Computed properties of NaEuZn2 (P4/mmm)

NaEuZn2 was built from NaEuTl2 (P4/mmm; itself made from SrTl by substitution) by replacing Tl by Zn.

Method
PBE: plane-wave DFT (VASP), gave the structure
SevenNet-l3i5: machine-learned potential, relaxed for itself

Computing times, on virtual CPUs of a shared server
Method | k-points | One run
PBE (VASP) | 10×10×5 | 4.3 min on 6 CPUs
SevenNet-l3i5 | n/a | under 1 s on 1 CPU
One run is the wall time to compute the 4-atom cell from scratch, at fixed geometry with those k-points, plus any analysis of its bands, orbitals and charges, which differs between methods.

The density of states is a broadened average over interpolated bands, and can be 20% or more from the value at the Fermi level itself. In a related crystal, the mean Fermi velocity still moved on a denser k-mesh. PBE: Without U the 4f levels lie too near the Fermi level. The Fermi velocity is from interpolated bands, which at times puts it 10 to 20% too low. Bulk NaEuZn2 was computed with parallel spins. At its relaxed geometry under PBE, one antiparallel start ends about 15 meV per magnetic atom lower, so the moment, gap and stability given are not the ground state's.

Properties
Property | PBE | SevenNet-l3i5
Formation energy (eV/atom) | −0.067 | −0.064
Spin moment per atom (μB) | 1.78 | n/a
Volume per atom (Å³) | 25.12 | 25.26
Bulk modulus (GPa) | n/a | 20
Density of states at E_F (states/eV per atom) | 0.88 | n/a
Mean Fermi velocity (10⁵ m/s) | 3.6 | n/a

It has no band gap in PBE, and the states at the Fermi level are mainly Eu f.

Stability
At 0 K, SevenNet-l3i5 finds a vibration that is very soft or unstable.

Structure
The crystal is tetragonal (P4/mmm). Its primitive cell in POSCAR format:
NaEuZn2
1.0
3.6596 0 0
0 3.6596 0
0 0 7.5038
Na Eu Zn
1 1 2
Direct
0 0 0.5
0 0 0
0.5 0.5 0.2482
0.5 0.5 0.7518